LuHBrI (P63mc)

LuHBrI was built from YHBrI (P63mc) by replacing Y by Lu.

We optimised the atoms and lattice with plane-wave HSE06+D3 in VASP, keeping the symmetry. For comparison we relaxed it with r2SCAN+D3(BJ) (our DFT code) and the machine-learned potential PET-MAD-S 1.6+D3(BJ).

Computing times, on virtual CPUs of a shared AMD EPYC server
Method | k-points | One run
HSE06+D3 (VASP) | 4×4×1 | not given
r2SCAN+D3(BJ) (our DFT code) | 8×8×2 | 44 s on 1 CPU
r2SCAN+rVV10 (our DFT code) | 8×8×2 | 29 s on 1 CPU
DD-PBE0 (VASP) | 5×5×1 | not given
HSE06+BSE (VASP) | 8×8×2 | not given
PET-MAD-S 1.6+D3(BJ) | n/a | under 1 s on 1 CPU
One run is the wall time to compute the 8-atom cell from scratch, at fixed geometry with those k-points, plus any analysis of its bands, orbitals and charges, which differs between methods. One run of DD-PBE0 (VASP) leaves out the run for its permittivity. Semilocal runs correct the energies, forces and stresses of HSE06+D3 (VASP) for a coarse k-mesh, and a single run's time leaves them out. The time of a method with +BSE in its name includes its semilocal bands and screening, but not the run whose gap it borrows.

Spin-orbit coupling is left out of the properties listed below, though the crystal holds I. The formation energy's elemental references include the Br2 molecule and the I2 molecule. HSE06+D3 (VASP): In tests on layered crystals, this functional mostly had a layer's own lattice within 1%, but put the layers 2 to 3% too far apart. The HSE06+D3 k-mesh is coarse, which can put its gap about 0.05 eV off.

data_LuHBrI
_symmetry_space_group_name_H-M 'P63mc'
_symmetry_Int_Tables_number 186
_cell_length_a 3.828
_cell_length_b 3.828
_cell_length_c 14.963
_cell_angle_alpha 90
_cell_angle_beta 90
_cell_angle_gamma 120
loop_
_atom_site_label
_atom_site_fract_x
_atom_site_fract_y
_atom_site_fract_z
H1 0.3333 0.6667 0.0022
Br1 0.3333 0.6667 0.3762
Lu1 0 0 0.0001
I1 0.6667 0.3333 0.1411

At 0 K, HSE06+D3 finds no imaginary vibration at the zone centre.

Band gap (eV): HSE06+D3 gives 4.14, r2SCAN+D3(BJ) gives 3.55
Formation energy (eV/atom): r2SCAN+D3(BJ) gives −1.634, PET-MAD-S 1.6+D3(BJ) gives −1.635
Volume per atom (Å³): HSE06+D3 gives 23.74, r2SCAN+D3(BJ) gives 23.18, PET-MAD-S 1.6+D3(BJ) gives 22.68
Bulk modulus (GPa): PET-MAD-S 1.6+D3(BJ) gives 32
Harmonic-mean electron mass (m_e): r2SCAN+D3(BJ) gives 0.715
Harmonic-mean hole mass (m_e): r2SCAN+D3(BJ) gives 0.87

In HSE06+D3 the gap is indirect. Local-orbital vdW-DF in the program SIESTA disagrees on the volume per atom, giving 25.51 Å³. Local-orbital rev-vdW-DF2 in the program CP2K has no result, as it failed a test of convergence.